Relaxed structures: MgCu2SnTe4

In MgCu2SnTe4, every Sn atom was replaced by Ti, Ge, Hf or Pb. Each began in the structure of MgCu2SnTe4, and the atoms and the lattice relaxed within its symmetry.

MgCu2GeTe4 (I-4), held on the lattice of MgCu2SnTe4, relaxed in PBE (VASP):
{"group": "I-4", "cell": {"a": 6.268, "c": 12.549}, "sites": [["Cu", "2a", 0, 0, 0], ["Cu", "2d", 0, 0.5, 0.75], ["Ge", "2b", 0, 0, 0.5], ["Mg", "2c", 0, 0.5, 0.25], ["Te", "8g", 0.2308, 0.7392, 0.8777]]}
